Relaxed structures from a DFT study of interstitial Si in MgF2 (P42/mnm)

They can include metastable forms and reference structures, such as a clean host or a free molecule. Learned potentials proposed many of the starting structures, and made any amorphous part.

A periodic cell (F52Mg26Si, charge +2), relaxed in r2SCAN:
79
Lattice="9.2388 0 -3.0447 0 4.6194 -9.1341 4.6194 9.2388 0" pbc="T T T"
F 10.243 8.253 -10.675
F 10.296 13.001 -10.711
F 8.392 10.031 -10.631
Mg 11.56 11.419 -10.633
Mg 6.911 7.1 -10.539
F 7.975 5.441 -10.371
Si 1.627 4.834 -9.161
F 10.671 6.015 -9.203
F 12.573 12.371 -9.186
F 7.85 12.519 -9.169
Mg 4.777 4.712 -9.148
Mg 9.215 4.658 -9.072
F 5.963 6.215 -9.06
F 3.28 7.811 -9.124
F 7.927 7.845 -9.071
Mg 4.669 9.247 -9.102
Mg 9.358 9.158 -9.111
F 10.646 10.627 -9.123
F 6.077 10.656 -9.12
F 1.126 3.829 -7.849
F 5.613 3.753 -7.668
F 8.347 5.537 -7.565
F 3.834 5.562 -7.559
F 10.258 8.316 -7.565
F 5.62 8.394 -7.571
F 3.713 10.059 -7.59
F 8.396 10.076 -7.633
F 12.976 10.152 -7.617
Mg 7.054 11.415 -7.58
Mg 11.594 11.553 -7.642
Mg 2.529 7.029 -7.504
Mg 6.992 6.968 -7.54
F 3.274 3.203 -6.138
F 7.881 3.239 -6.136
Mg 4.689 4.615 -6.091
Mg 9.27 4.605 -6.076
F 6.062 6.046 -6.055
F 10.65 5.991 -6.091
Mg 9.321 9.241 -6.083
Mg 4.692 9.253 -6.052
F 6.027 10.694 -6.102
F 10.542 10.775 -6.143
F 7.946 7.829 -6.018
F 3.316 7.854 -5.979
F 12.605 10.053 -4.845
Mg 6.891 2.454 -4.677
Mg 2.339 2.315 -4.584
F 10.214 3.646 -4.556
F 0.951 3.721 -4.583
F 3.715 5.511 -4.603
Mg 11.545 6.803 -4.575
Mg 6.975 6.92 -4.551
F 8.356 10.131 -4.571
F 5.56 3.788 -4.538
F 8.345 5.469 -4.524
Mg 2.357 6.892 -4.537
F 5.626 8.379 -4.519
F 10.308 8.382 -4.507
F 6.129 1.365 -3.06
F 3.292 3.247 -3.134
Mg 4.615 4.694 -3.062
Mg 9.21 9.202 -3.079
Mg 4.606 9.251 -3.078
F 9.462 1.094 -3.034
F 1.454 1.385 -2.968
F 7.844 3.154 -3.04
Mg 9.284 4.532 -3.045
F 10.617 5.973 -3.032
F 6.003 6.079 -3.02
F 3.348 7.716 -2.986
F 12.497 7.656 -3.036
F 7.89 7.788 -2.978
Mg 12.329 9.489 -3.039
F 3.912 0.993 -1.603
Mg 2.51 2.416 -1.605
F 5.553 3.801 -1.542
F 3.693 5.449 -1.489
Mg 7.034 6.755 -1.539
F 5.701 8.422 -1.307

A periodic cell (F52Mg26Si), relaxed in r2SCAN:
79
Lattice="9.2388 0 -3.0447 0 4.6194 -9.1341 4.6194 9.2388 0" pbc="T T T"
Si 10.335 6.629 -10.724
Mg 6.981 6.872 -10.684
F 9.963 8.523 -10.667
F 8.255 10.229 -10.678
Mg 11.534 11.486 -10.677
F 10.128 12.859 -10.721
F 7.782 5.048 -10.605
F 3.437 7.913 -9.435
Mg 4.707 9.365 -9.266
Mg 4.708 4.548 -9.21
Mg 9.093 4.542 -9.151
F 7.851 12.491 -9.166
F 5.947 6.093 -9.133
F 7.782 7.878 -9.101
Mg 9.127 9.339 -9.109
F 10.606 10.621 -9.133
F 6.071 10.678 -9.112
F 12.516 12.233 -9.123
F 10.494 5.884 -8.761
F 0.881 3.713 -7.617
F 5.608 3.656 -7.648
F 3.945 5.419 -7.637
F 8.202 5.425 -7.606
Mg 6.932 6.894 -7.624
Mg 3.498 7.241 -7.645
F 5.336 8.206 -7.613
F 10.124 8.356 -7.649
F 3.687 10.031 -7.646
F 8.304 10.204 -7.581
Mg 11.556 11.488 -7.594
Mg 6.957 11.645 -7.632
F 12.968 10.159 -7.534
F 6.051 10.679 -6.154
F 3.244 3.246 -6.103
F 7.84 3.188 -6.075
Mg 4.706 4.551 -6.088
Mg 9.245 4.583 -6.123
F 10.626 6.001 -6.076
F 5.997 6.054 -6.091
F 7.807 7.868 -6.149
Mg 9.237 9.233 -6.105
F 10.612 10.631 -6.094
Mg 4.667 9.382 -6.003
F 3.396 7.919 -5.859
F 8.303 5.566 -4.653
Mg 2.323 2.326 -4.607
Mg 6.924 2.29 -4.581
F 0.846 3.621 -4.578
F 5.569 3.701 -4.586
F 10.146 3.719 -4.561
F 3.753 5.531 -4.608
Mg 11.536 6.908 -4.595
Mg 6.926 6.975 -4.595
F 10.139 8.315 -4.593
F 5.602 8.412 -4.553
F 8.325 10.147 -4.604
F 12.848 10.082 -4.57
Mg 2.324 6.936 -4.532
F 1.426 1.401 -3.119
F 5.976 1.435 -3.088
F 3.249 3.244 -3.122
F 7.818 3.245 -3.094
Mg 4.666 4.628 -3.097
Mg 9.13 4.715 -3.114
F 6.042 6.043 -3.098
F 10.609 5.999 -3.086
F 12.482 7.68 -3.076
F 7.838 7.867 -3.077
Mg 9.252 9.242 -3.082
F 3.2 7.852 -3.044
Mg 4.637 9.237 -3
Mg 13.712 9.211 -3.017
F 3.782 0.909 -1.563
Mg 2.357 2.32 -1.626
F 5.651 3.784 -1.585
F 3.756 5.573 -1.618
Mg 6.904 6.995 -1.559
F 5.418 8.218 -1.532
F 1.374 1.173 -0.473

A periodic cell (F52Mg26Si, charge -4), relaxed in r2SCAN:
79
Lattice="9.2388 0 -3.0447 0 4.6194 -9.1341 4.6194 9.2388 0" pbc="T T T"
F 8.163 9.917 -10.939
F 10.337 12.944 -10.789
F 8.29 5.471 -10.748
Mg 6.98 6.942 -10.685
Mg 11.816 11.623 -10.624
F 10.21 8.613 -10.423
F 8.629 11.627 -9.449
Mg 9.348 4.627 -9.282
F 6.105 5.913 -9.275
Mg 4.692 4.444 -9.236
Mg 4.668 9.224 -9.172
Mg 9.08 9.583 -9.179
F 6.061 10.596 -9.167
F 3.23 7.933 -9.132
F 7.789 7.889 -9.148
F 10.854 10.659 -9.108
F 10.352 6.306 -8.969
F 7.681 3.43 -8.935
Si 2.376 4.694 -8.357
F 8.276 5.565 -7.635
Mg 6.674 6.768 -7.554
Mg 2.154 7.061 -7.581
Mg 11.442 7.055 -7.62
F 5.697 8.528 -7.621
F 10.086 8.51 -7.604
F 3.693 10.005 -7.63
F 12.987 10.177 -7.594
Mg 11.537 11.575 -7.562
F 5.539 3.714 -7.541
F 8.155 10.133 -7.485
Mg 6.771 11.597 -7.494
F 4.697 12.228 -7.451
F 4.692 6.368 -7.249
Mg 4.376 4.702 -6.263
Mg 9.188 4.69 -6.17
F 10.566 6.113 -6.166
F 7.876 3.199 -6.062
F 7.773 7.782 -6.056
F 12.36 7.881 -6.12
Mg 4.634 9.189 -6.098
Mg 9.129 9.223 -6.096
F 10.613 10.616 -6.081
F 3.139 7.95 -6.004
F 6.005 10.577 -5.911
F 3.316 3.032 -5.845
F 6.336 5.69 -5.829
F 10.335 3.897 -4.865
Mg 6.9 2.314 -4.599
F 5.461 3.643 -4.561
F 0.907 3.723 -4.608
F 3.627 5.574 -4.569
Mg 11.491 6.841 -4.605
F 5.512 8.24 -4.582
F 10.099 8.262 -4.643
F 12.95 10.129 -4.626
F 8.503 5.547 -4.508
Mg 7.005 6.835 -4.482
F 8.302 10.055 -4.522
Mg 2.305 2.283 -4.428
F 12.366 7.868 -3.236
F 6.103 1.336 -3.132
F 10.044 2.466 -3.095
F 7.723 3.241 -3.135
Mg 9.404 4.393 -3.095
Mg 4.612 4.594 -3.102
Mg 4.593 9.197 -3.079
Mg 9.342 9.187 -3.098
F 1.404 1.326 -2.966
F 3.242 3.187 -2.994
F 6.003 5.986 -3.042
F 10.724 5.971 -3.02
F 7.873 7.838 -3.022
F 3.96 1.019 -1.748
F 5.346 8.091 -1.729
F 5.517 3.672 -1.554
F 3.724 5.531 -1.571
Mg 7.004 6.991 -1.429
Mg 2.335 2.112 -1.311
Mg 4.653 9.115 -0.052

A periodic cell (F52Mg26Si, charge -3, atomic moments summing to 0.4 μB), relaxed in r2SCAN:
79
Lattice="9.2388 0 -3.0447 0 4.6194 -9.1341 4.6194 9.2388 0" pbc="T T T"
F 8.175 9.869 -10.868
F 10.365 12.994 -10.85
F 8.31 5.489 -10.722
Mg 6.961 6.94 -10.682
Mg 11.657 11.548 -10.641
F 10.227 8.547 -10.433
F 8.614 11.782 -9.581
F 6.089 5.911 -9.252
Mg 4.781 4.393 -9.239
Mg 4.666 9.285 -9.172
Mg 9.095 9.456 -9.155
F 6.074 10.635 -9.159
Mg 4.652 13.723 -9.162
Mg 9.173 4.644 -9.15
F 7.783 7.843 -9.117
F 3.233 7.986 -9.14
F 10.761 10.619 -9.087
F 7.628 3.355 -9.008
F 10.484 6.135 -9.027
Si 2.417 4.744 -8.432
F 8.255 5.559 -7.632
Mg 6.649 6.803 -7.552
Mg 11.461 7.015 -7.627
Mg 2.274 7.081 -7.604
F 10.055 8.423 -7.618
F 5.67 8.539 -7.641
F 3.729 10.111 -7.607
F 12.998 10.179 -7.596
Mg 11.54 11.529 -7.561
F 5.559 3.691 -7.531
F 8.223 10.185 -7.527
Mg 6.805 11.613 -7.509
F 4.93 12.417 -7.33
F 4.638 6.399 -7.186
Mg 4.5 4.702 -6.199
F 10.549 6.118 -6.164
F 7.867 3.183 -6.055
Mg 9.168 4.693 -6.132
F 7.762 7.795 -6.077
F 12.364 7.87 -6.117
Mg 4.644 9.208 -6.092
Mg 9.14 9.214 -6.105
F 10.621 10.586 -6.084
F 3.122 7.99 -5.995
F 3.217 3.16 -5.878
F 6.356 5.678 -5.855
F 6.045 10.559 -5.937
F 10.363 3.926 -4.857
Mg 6.893 2.287 -4.591
F 5.444 3.636 -4.594
F 0.85 3.714 -4.571
F 3.659 5.575 -4.562
Mg 11.492 6.854 -4.598
F 5.509 8.235 -4.586
F 10.107 8.279 -4.623
F 8.306 10.101 -4.556
F 12.924 10.084 -4.595
Mg 2.277 2.298 -4.454
F 8.481 5.533 -4.483
Mg 6.998 6.845 -4.506
F 12.438 7.774 -3.16
F 6.045 1.375 -3.103
F 10.044 2.443 -3.135
F 7.709 3.234 -3.13
Mg 9.387 4.362 -3.085
Mg 4.617 4.584 -3.097
F 6.027 5.96 -3.056
F 7.862 7.837 -3.059
Mg 4.596 9.189 -3.068
Mg 9.289 9.219 -3.105
F 1.385 1.349 -2.973
F 3.251 3.17 -3.005
F 10.693 5.955 -3.014
F 3.857 0.952 -1.693
F 5.398 8.104 -1.724
F 3.724 5.538 -1.586
F 5.519 3.69 -1.536
Mg 7.004 6.911 -1.507
Mg 2.306 2.239 -1.383

A periodic cell (F52Mg26Si, charge -1, atomic moments summing to 0.4 μB), relaxed in r2SCAN:
79
Lattice="9.2388 0 -3.0447 0 4.6194 -9.1341 4.6194 9.2388 0" pbc="T T T"
F 8.336 10.144 -10.658
Mg 6.844 6.838 -10.62
Mg 11.516 11.534 -10.581
F 10.126 12.959 -10.628
F 7.855 5.141 -10.395
F 10.578 8.747 -10.373
F 1.817 5.84 -9.169
F 10.588 6.067 -9.182
F 7.874 7.791 -9.151
Mg 9.21 4.599 -9.136
Mg 4.567 4.657 -9.124
F 5.87 6.125 -9.057
F 3.308 7.857 -9.13
Mg 4.629 9.277 -9.129
Mg 9.23 9.281 -9.107
F 6.006 10.67 -9.146
F 12.565 12.288 -9.052
F 7.834 12.456 -9.13
F 10.496 10.822 -9.032
F 5.578 3.799 -7.615
F 3.713 5.547 -7.55
F 8.265 5.479 -7.606
Mg 6.917 6.932 -7.608
Mg 2.362 7.043 -7.596
F 5.589 8.4 -7.598
F 10.194 8.398 -7.611
F 3.706 10.136 -7.592
F 8.231 10.102 -7.605
F 12.896 10.081 -7.614
Mg 6.897 11.572 -7.617
Mg 11.542 11.562 -7.565
F 5.474 12.954 -7.64
F 10.508 6.18 -6.199
F 3.225 3.2 -6.123
Mg 4.621 4.62 -6.091
Mg 9.252 4.637 -6.112
F 6.012 6.042 -6.062
F 7.869 7.796 -6.1
Mg 9.222 9.229 -6.102
Mg 4.636 9.251 -6.078
F 5.986 10.682 -6.087
F 10.479 10.736 -6.133
F 7.891 3.164 -6.049
F 3.37 7.754 -6.046
F 12.489 9.731 -4.851
F 10.6 4.098 -4.849
Mg 6.885 2.209 -4.586
Mg 2.315 2.306 -4.58
F 5.542 3.706 -4.624
F 0.957 3.752 -4.594
F 3.662 5.447 -4.571
F 8.361 5.505 -4.554
Mg 2.31 6.918 -4.621
Mg 6.959 6.91 -4.567
Mg 11.534 6.891 -4.649
F 10.139 8.324 -4.592
F 5.616 8.374 -4.572
F 8.27 10.08 -4.585
F 5.943 1.387 -3.06
Si 9.296 2.254 -3.051
F 3.366 3.126 -3.139
Mg 4.668 4.593 -3.064
F 6.021 6.028 -3.055
F 3.338 7.648 -3.134
Mg 13.619 9.078 -3.07
Mg 4.611 9.196 -3.067
Mg 9.235 9.2 -3.058
F 1.368 1.442 -3.037
F 7.493 3.377 -3.021
Mg 9.415 4.712 -3.027
F 10.6 6.166 -3.048
F 12.44 7.638 -3.048
F 7.847 7.812 -3.037
F 3.752 0.928 -1.584
Mg 2.404 2.414 -1.574
F 3.721 5.504 -1.557
F 5.506 3.707 -1.482
Mg 6.928 6.931 -1.525
F 5.497 8.316 -1.522

A periodic cell (F52Mg26Si, charge +1, atomic moments summing to 0.5 μB), relaxed in r2SCAN:
79
Lattice="9.2388 0 -3.0447 0 4.6194 -9.1341 4.6194 9.2388 0" pbc="T T T"
Si 10.552 6.631 -10.681
Mg 6.855 6.919 -10.681
F 9.987 8.352 -10.67
F 8.263 10.137 -10.687
Mg 11.513 11.461 -10.682
F 10.19 12.917 -10.734
F 8.011 5.297 -10.634
F 3.434 7.882 -9.365
Mg 4.655 9.409 -9.261
Mg 4.71 4.485 -9.209
F 7.83 7.801 -9.151
F 10.591 10.608 -9.154
F 12.486 12.277 -9.16
F 7.895 12.407 -9.183
Mg 9.11 4.516 -9.124
F 5.882 6.109 -9.101
Mg 9.136 9.305 -9.102
F 6.028 10.713 -9.126
F 10.362 6.074 -8.805
F 5.647 3.66 -7.651
F 0.915 3.783 -7.63
F 3.868 5.276 -7.643
F 8.177 5.382 -7.606
Mg 6.989 6.898 -7.63
Mg 11.577 6.964 -7.562
Mg 3.804 7.136 -7.636
F 5.426 8.274 -7.634
F 10.162 8.399 -7.634
F 3.68 10.042 -7.635
F 8.259 10.144 -7.594
F 12.95 10.145 -7.552
Mg 11.558 11.478 -7.598
Mg 6.959 11.63 -7.634
F 5.905 6.108 -6.154
F 6.013 10.725 -6.152
F 7.871 3.15 -6.07
F 3.276 3.186 -6.097
Mg 4.723 4.492 -6.085
Mg 9.237 4.586 -6.118
F 10.59 6.038 -6.097
F 7.84 7.824 -6.14
Mg 9.229 9.241 -6.096
F 10.577 10.664 -6.091
Mg 4.666 9.396 -6.011
F 3.421 7.886 -5.911
Mg 2.32 2.319 -4.599
Mg 6.921 2.269 -4.574
F 0.893 3.684 -4.595
F 5.612 3.736 -4.555
F 10.18 3.773 -4.58
F 3.701 5.5 -4.649
F 8.243 5.516 -4.649
Mg 11.498 6.916 -4.589
Mg 6.908 6.967 -4.603
F 10.142 8.336 -4.582
F 5.614 8.432 -4.568
F 12.807 10.028 -4.583
F 8.285 10.119 -4.593
F 1.399 1.429 -3.092
F 5.929 1.444 -3.064
F 7.871 3.145 -3.05
F 3.268 3.227 -3.117
Mg 4.627 4.654 -3.104
Mg 9.126 4.671 -3.131
F 10.582 5.982 -3.068
F 5.99 6.075 -3.096
F 12.471 7.685 -3.052
F 7.856 7.819 -3.074
Mg 9.214 9.24 -3.076
Mg 13.717 9.164 -3.07
F 3.241 7.824 -3.03
Mg 4.639 9.238 -3.017
Mg 2.356 2.349 -1.625
F 5.614 3.828 -1.573
F 3.692 5.563 -1.616
Mg 6.918 6.956 -1.567
F 3.705 0.867 -1.516
F 5.508 8.309 -1.513
F 1.171 1.43 -0.387

A periodic cell (F52Mg26Si, charge +3, atomic moments summing to 0.8 μB), relaxed in r2SCAN:
79
Lattice="9.2388 0 -3.0447 0 4.6194 -9.1341 4.6194 9.2388 0" pbc="T T T"
F 10.49 13.093 -10.792
F 10.225 8.476 -10.673
Mg 11.537 11.278 -10.693
Mg 6.945 7.2 -10.607
F 8.258 10.003 -10.627
F 7.991 5.385 -10.507
Mg 9.425 4.626 -9.231
F 10.57 6.176 -9.176
F 12.472 12.395 -9.181
Si 2.312 4.62 -9.127
Mg 6.509 4.577 -9.067
F 1.358 6.175 -9.116
F 5.936 6.338 -9.125
F 3.276 7.816 -9.143
F 7.979 7.808 -9.087
Mg 4.622 9.24 -9.127
Mg 9.294 9.228 -9.088
F 5.97 10.664 -9.112
F 10.582 10.7 -9.113
F 7.884 12.306 -9.137
F 8.077 5.376 -7.819
F 1.196 3.818 -7.714
F 3.401 5.401 -7.725
F 5.686 3.728 -7.598
Mg 6.971 7.098 -7.553
F 10.288 8.426 -7.558
F 5.651 8.488 -7.573
F 3.66 9.975 -7.552
F 12.925 10.039 -7.554
Mg 2.354 7.149 -7.547
F 8.33 10.014 -7.55
Mg 6.951 11.323 -7.536
Mg 11.554 11.369 -7.537
F 7.9 3.169 -6.165
Mg 4.589 4.611 -6.17
Mg 9.173 4.645 -6.16
F 5.937 6.107 -6.174
F 3.272 3.124 -6.125
F 10.497 6.111 -6.149
F 3.347 7.779 -6.035
F 7.984 7.75 -6.016
Mg 4.673 9.209 -6.009
Mg 9.309 9.215 -6.005
F 5.928 10.708 -6.028
F 10.583 10.69 -6
Mg 2.312 2.31 -4.559
Mg 6.928 2.49 -4.628
F 0.96 3.803 -4.606
F 5.557 3.82 -4.612
F 10.153 3.845 -4.616
F 8.194 5.434 -4.607
F 3.614 5.468 -4.637
Mg 11.511 6.762 -4.612
Mg 6.894 6.902 -4.577
F 12.796 10.131 -4.567
Mg 2.35 6.957 -4.545
F 5.629 8.391 -4.483
F 8.283 10.057 -4.513
F 10.405 8.484 -4.346
F 3.315 3.152 -3.091
F 7.9 3.159 -3.052
Mg 9.188 4.631 -3.078
Mg 4.57 4.651 -3.112
F 5.897 6.081 -3.085
F 10.503 6.052 -3.078
Mg 11.971 9.281 -3.097
F 1.351 1.496 -2.995
F 6.01 1.464 -2.984
F 12.546 7.521 -3.039
F 7.913 7.683 -2.99
Mg 4.653 9.248 -2.95
F 3.305 7.753 -2.946
Mg 9.056 9.234 -2.934
Mg 2.293 2.535 -1.583
F 5.584 3.885 -1.569
Mg 6.89 6.71 -1.574
F 3.592 5.372 -1.547
F 3.428 0.803 -1.407
F 5.843 8.459 -1.393

A periodic cell (F52Mg26Si, charge +2), relaxed in r2SCAN:
79
Lattice="9.2388 0 -3.0447 0 4.6194 -9.1341 4.6194 9.2388 0" pbc="T T T"
Mg 6.904 6.999 -10.698
F 10.074 8.246 -10.706
Mg 11.568 11.572 -10.669
F 8.35 5.642 -10.63
F 8.437 10.242 -10.605
F 10.098 12.914 -10.633
F 6.062 10.237 -9.388
Mg 4.699 4.728 -9.171
F 1.393 5.969 -9.161
F 6.126 6.02 -9.164
Mg 4.428 9.179 -9.239
Mg 9.449 9.217 -9.178
F 10.806 10.593 -9.15
F 12.469 12.526 -9.165
Mg 9.174 4.71 -9.076
F 10.651 5.975 -9.127
F 3.114 7.82 -9.131
F 7.703 8.084 -8.974
F 7.683 12.74 -9.019
F 5.5 3.722 -7.647
F 0.982 3.956 -7.628
F 3.791 5.62 -7.631
F 8.389 5.582 -7.557
Mg 6.93 6.796 -7.611
Mg 2.252 6.886 -7.632
F 10.162 8.221 -7.615
F 5.457 8.275 -7.623
Mg 6.865 9.595 -7.625
F 3.795 10.176 -7.629
F 8.68 10.15 -7.624
F 12.956 10.181 -7.557
Mg 11.584 11.591 -7.61
Si 6.893 12.1 -7.639
F 3.065 3.496 -6.262
F 7.699 8.097 -6.272
F 7.804 3.317 -6.101
Mg 9.285 4.594 -6.073
Mg 4.705 4.708 -6.104
F 6.105 6.02 -6.077
F 10.678 5.957 -6.092
F 3.102 7.83 -6.117
F 12.388 7.862 -6.07
Mg 9.454 9.21 -6.055
F 10.735 10.64 -6.093
Mg 4.424 9.185 -6.006
F 6.057 10.252 -5.879
F 8.335 0.978 -4.622
Mg 6.931 2.361 -4.585
F 0.879 3.626 -4.634
F 5.44 3.646 -4.634
F 10.104 3.669 -4.557
F 3.747 5.541 -4.609
F 8.396 5.643 -4.596
Mg 11.542 6.906 -4.563
Mg 6.932 6.968 -4.563
F 8.413 10.194 -4.626
Mg 2.246 2.185 -4.511
Mg 2.328 6.869 -4.549
F 5.389 8.18 -4.546
F 10.103 8.247 -4.519
Mg 9.114 0.119 -3.108
F 6.085 1.358 -3.067
F 3.127 3.215 -3.096
F 7.77 3.325 -3.05
Mg 4.581 4.569 -3.094
Mg 9.232 4.665 -3.066
F 6.056 5.915 -3.11
F 10.714 5.968 -3.025
F 7.764 7.893 -3.029
F 12.455 7.882 -3.03
Mg 4.598 9.182 -3.025
Mg 9.236 9.256 -3.041
F 6.038 10.521 -3.005
F 5.363 3.561 -1.575
F 3.691 5.535 -1.599
Mg 6.867 6.83 -1.601
F 3.752 0.962 -1.527
Mg 2.275 2.287 -1.537
F 5.467 8.239 -1.451

A periodic cell (F52Mg26Si, charge -1, atomic moments summing to 0.4 μB), relaxed in r2SCAN:
79
Lattice="9.2388 0 -3.0447 0 4.6194 -9.1341 4.6194 9.2388 0" pbc="T T T"
F 8.3 5.579 -10.7
F 10.116 8.393 -10.695
Mg 11.529 11.62 -10.707
F 10.223 13.106 -10.673
Mg 6.911 6.981 -10.65
F 8.202 10.003 -10.589
Mg 4.634 4.7 -9.159
Mg 9.206 4.685 -9.199
F 10.591 6.063 -9.203
F 10.462 10.81 -9.246
F 12.423 12.551 -9.188
F 1.379 6.111 -9.114
F 6.027 6.085 -9.122
F 7.872 7.832 -9.105
F 3.23 7.952 -9.131
Mg 4.64 9.326 -9.139
Mg 9.236 9.259 -9.149
F 6.084 10.63 -9.104
F 7.933 12.483 -9.137
F 12.538 10.139 -7.995
F 3.717 5.646 -7.657
Mg 11.485 6.902 -7.686
Mg 2.273 7.009 -7.662
F 5.53 8.367 -7.665
Mg 6.94 11.622 -7.659
Mg 11.444 11.693 -7.746
F 0.896 3.76 -7.629
F 5.499 3.802 -7.611
F 8.312 5.551 -7.646
Mg 6.928 6.978 -7.598
F 10.146 8.366 -7.628
F 3.709 10.229 -7.647
F 8.384 10.223 -7.618
F 3.234 3.39 -6.208
F 3.097 7.883 -6.161
Mg 12.721 9.55 -6.168
F 10.824 10.543 -6.16
F 6.077 10.693 -6.186
F 7.816 3.164 -6.134
Mg 9.201 4.611 -6.127
Mg 4.617 4.787 -6.13
F 6.132 5.969 -6.145
F 10.564 6.023 -6.117
F 12.282 7.755 -6.112
F 7.856 7.909 -6.09
Mg 4.623 9.281 -6.124
Mg 9.227 9.284 -6.124
F 5.31 7.988 -4.944
F 0.93 3.844 -4.65
F 8.252 5.503 -4.654
F 8.587 10.45 -4.723
Mg 2.459 2.556 -4.64
F 5.486 3.814 -4.62
F 10.127 3.813 -4.555
F 3.687 5.594 -4.602
Mg 11.468 6.898 -4.558
F 10.132 8.393 -4.601
Mg 6.792 2.423 -4.5
Mg 6.943 7.06 -4.53
F 7.974 0.903 -4.333
F 6.999 8.982 -3.511
Si 5.816 10.218 -3.166
F 7.781 3.292 -3.058
Mg 9.152 4.722 -3.057
F 12.427 7.85 -3.087
Mg 9.123 9.266 -3.065
F 5.876 1.535 -2.989
F 3.296 3.448 -3.047
Mg 4.669 4.779 -3.046
F 10.636 6.015 -3.04
F 6.066 6.102 -3.048
F 8.344 7.358 -2.914
F 3.746 0.996 -1.48
Mg 2.382 2.482 -1.529
F 5.553 3.81 -1.524
F 3.718 5.611 -1.519
Mg 7.005 6.93 -1.505
F 5.608 8.199 -1.288
Mg 0.017 0.037 -0.063

A periodic cell (F52Mg26Si, charge -2), relaxed in r2SCAN:
79
Lattice="9.2388 0 -3.0447 0 4.6194 -9.1341 4.6194 9.2388 0" pbc="T T T"
Mg 8.965 4.953 -12.004
F 9.815 6.868 -11.701
F 8.274 9.86 -10.856
F 10.189 12.971 -10.667
Mg 6.729 6.923 -10.63
Mg 11.563 11.563 -10.619
F 8.081 5.526 -10.405
F 10.356 8.664 -10.355
Si 2.04 4.553 -9.677
Mg 4.582 4.611 -9.187
F 6.013 10.566 -9.207
F 10.58 6.071 -9.072
F 3.14 7.888 -9.117
F 7.78 7.889 -9.13
Mg 4.571 9.258 -9.133
Mg 9.113 9.5 -9.064
F 10.748 10.67 -9.051
F 8.448 11.494 -9.113
F 7.719 3.307 -9.025
Mg 9.15 4.668 -9.002
F 5.975 6.041 -8.985
Mg 6.835 11.677 -7.753
F 5.483 3.774 -7.58
F 3.616 5.625 -7.583
Mg 6.931 6.997 -7.578
Mg 11.517 7.006 -7.596
Mg 2.193 7.053 -7.56
F 5.49 8.341 -7.611
F 10.12 8.393 -7.583
F 3.724 10.187 -7.608
F 12.94 10.176 -7.615
Mg 11.517 11.596 -7.572
F 8.314 5.588 -7.499
F 8.112 9.975 -7.391
F 5.24 12.768 -7.251
F 3.183 3.277 -6.163
F 7.826 3.254 -6.086
Mg 4.558 4.688 -6.114
F 6.002 6.03 -6.071
F 10.641 6.07 -6.078
Mg 4.625 9.27 -6.09
F 6.008 10.63 -6.086
F 10.589 10.663 -6.106
Mg 9.268 4.64 -6.038
F 3.257 7.845 -6.044
F 7.87 7.77 -6.017
Mg 9.212 9.218 -6.044
Mg 2.306 2.359 -4.666
F 10.251 3.691 -4.657
F 12.944 10.177 -4.683
Mg 6.898 2.331 -4.617
F 5.45 3.695 -4.616
F 3.687 5.59 -4.572
F 5.552 8.311 -4.628
F 10.163 8.324 -4.587
F 0.895 3.763 -4.518
F 8.364 5.435 -4.527
Mg 6.966 6.863 -4.542
Mg 11.55 6.95 -4.536
F 8.36 10.184 -4.541
F 6.257 1.216 -3.173
F 1.404 1.445 -3.221
F 3.185 3.32 -3.161
F 7.63 3.227 -3.073
Mg 4.601 4.656 -3.074
F 6.068 5.923 -3.095
F 8.009 7.73 -3.118
Mg 4.658 9.279 -3.103
Mg 9.37 4.276 -2.979
F 10.679 5.984 -3.036
F 3.224 7.875 -3.038
F 12.425 7.914 -3.038
Mg 9.286 9.251 -3.044
F 5.76 8.147 -2.006
F 4.34 1.446 -1.766
Mg 2.451 2.248 -1.622
F 5.457 3.763 -1.528
F 3.695 5.563 -1.542
Mg 7.143 6.764 -1.541

A periodic cell (F52Mg26Si, charge -3, atomic moments summing to 0.4 μB), relaxed in r2SCAN:
79
Lattice="9.2388 0 -3.0447 0 4.6194 -9.1341 4.6194 9.2388 0" pbc="T T T"
F 9.719 7.82 -10.952
F 10.363 13.14 -10.907
F 8.314 5.511 -10.669
Mg 6.919 6.887 -10.683
F 8.323 10.101 -10.705
Mg 11.531 11.514 -10.572
F 1.461 5.897 -9.17
Mg 9.142 9.073 -9.158
F 6.186 10.529 -9.19
F 7.706 12.496 -9.199
F 7.831 3.348 -9.113
Mg 4.786 4.37 -9.124
Mg 9.244 4.623 -9.114
F 6.048 5.961 -9.11
F 7.699 7.806 -9.119
F 3.236 7.855 -9.115
Si 11.554 9.242 -9.148
Mg 4.656 9.253 -9.077
F 10.041 11.73 -9.115
Mg 4.628 13.844 -9.124
F 3.627 5.336 -7.875
F 4.128 10.59 -7.833
Mg 11.517 11.546 -7.684
F 0.904 3.696 -7.599
F 8.353 5.558 -7.588
Mg 6.899 6.905 -7.553
F 5.552 8.364 -7.558
F 8.326 10.129 -7.615
Mg 6.968 11.581 -7.633
Mg 2.354 6.926 -7.517
F 9.793 7.936 -7.357
F 5.637 3.926 -7.305
F 13.377 10.613 -7.318
F 3.213 3.293 -6.083
Mg 9.248 4.64 -6.067
F 1.422 5.892 -6.074
Mg 9.22 9.232 -6.097
F 10.649 10.62 -6.089
F 6.186 10.683 -6.057
F 7.812 3.324 -6.034
Mg 4.476 4.878 -6.05
F 6.166 5.996 -5.983
F 10.661 5.976 -5.991
F 3.824 6.746 -6.04
F 7.711 7.942 -6.001
Mg 4.719 9.446 -6.012
Mg 6.875 2.388 -4.626
F 10.161 3.645 -4.586
F 5.444 3.748 -4.564
Mg 11.56 6.933 -4.558
Mg 2.35 6.97 -4.629
F 10.119 8.332 -4.572
F 8.369 10.205 -4.584
F 8.343 0.982 -4.522
Mg 2.356 2.37 -4.507
F 0.937 3.723 -4.519
F 8.384 5.583 -4.529
Mg 6.938 6.961 -4.517
F 5.558 8.383 -4.487
F 3.509 5.327 -4.262
F 5.987 1.482 -3.116
F 7.644 3.336 -3.114
Mg 9.252 4.562 -3.056
F 10.661 5.989 -3.062
F 12.447 7.898 -3.12
Mg 9.242 9.301 -3.077
F 1.6 1.303 -2.953
Mg 4.646 4.561 -2.969
F 6.019 6.009 -3.039
F 3.22 7.882 -3.014
F 7.861 7.858 -3.017
Mg 4.639 9.297 -2.994
F 3.286 3.135 -2.934
F 3.813 0.871 -1.492
F 5.516 3.661 -1.461
F 3.763 5.536 -1.478
Mg 6.946 6.904 -1.538
F 5.49 8.27 -1.528
Mg 2.385 2.233 -1.436
